Crystal record: Ca3In3Si2TaO14 (P321)

This crystal was derived from Ca3Ga3Si2TaO14 (P321) by replacing Ga by In.

Structure relaxed by HSE06 in the program VASP. Relaxed separately: r2SCAN (VASP) and the machine-learned potential MACE-MPA-0.

Computing times, on virtual CPUs of a shared Intel Xeon server
Method | k-points | One run
HSE06 (VASP) | 2×2×3 | 19 min on 16 CPUs
r2SCAN (VASP) | 3×3×5 | 4.9 min on 4 CPUs
SCAN+rVV10 (VASP) | 3×3×5 | 6.8 min on 4 CPUs
rSCAN (VASP) | 3×3×5 | 6.5 min on 4 CPUs
Hartree-Fock (VASP) | 2×2×3 | 15 min on 16 CPUs
HSE06+BSE (VASP) | 3×3×5 | 27 min on 16 CPUs
MACE-MPA-0 | n/a | under 1 s on 1 CPU
One run is the wall time to compute the 23-atom cell from scratch, at fixed geometry with those k-points, plus any analysis of its bands, orbitals and charges, which differs between methods. Semilocal runs correct the energies, forces and stresses of HSE06 (VASP) for a coarse k-mesh, and a single run's time leaves them out. The time of a method with +BSE in its name includes its semilocal bands and screening, but not the run whose gap it borrows.

A machine-learned potential finds that this structure, once disturbed, distorts and gains at least 12 meV per atom. The HSE06 k-mesh is coarse, which can put its gap about 0.05 eV off.

The crystal is trigonal (P321). Its primitive cell in extended XYZ format, in Å:
23
Lattice="8.3195 0 0 -4.1598 7.2049 0 0 0 5.2402" pbc="T T T"
O 0 4.803 1.429
O 4.16 2.402 3.812
O -0.433 1.514 1.212
O 3.065 6.073 1.212
O -2.632 6.823 1.212
O 1.528 0.382 4.029
O 3.727 5.691 4.029
O 7.225 1.132 4.029
O -1.499 4.778 3.72
O 0.771 3.518 3.72
O 0.727 6.114 3.72
O 4.887 1.091 1.52
O 2.661 2.427 1.52
O 4.931 3.687 1.52
Si 0 4.803 3.031
Si 4.16 2.402 2.209
Ca 3.486 0 0
Ca -1.743 3.019 0
Ca 2.417 4.186 0
In 6.252 0 2.62
In -3.126 5.415 2.62
In 1.034 1.79 2.62
Ta 0 0 0

Property | HSE06 | r2SCAN | MACE-MPA-0
Band gap (eV) | 4.62 | 3.52 | n/a
Formation energy (eV/atom) | −2.633 | −2.784 | −2.673
Volume per atom (Å³) | 13.66 | 13.62 | 14.20
Harmonic-mean electron mass (m_e) | 0.508 | 0.520 | n/a

In HSE06 the gap is indirect. Hartree-Fock typically makes a semiconductor's gap 5.9 eV too wide. Hartree-Fock in the program VASP disagrees on the band gap, giving 13.24 eV. Excitons were added by the Bethe-Salpeter equation (HSE06+BSE, in VASP), on PBEsol bands moved rigidly to the gap of HSE06. The equation's k-mesh and limited bands can put its refractive index 5% off, or 10% near the absorption edge. HSE06's gap is often 1 to 3 eV too narrow in a wide-gap crystal, and about 1 eV in a thin film, which puts the excitons too low by as much, and an index up to 15% too high. In HSE06+BSE, the mean refractive index at 589 nm is 1.94.

At 0 K, MACE-MPA-0 finds it unstable, with imaginary vibration at the zone centre (down to 84i cm⁻¹).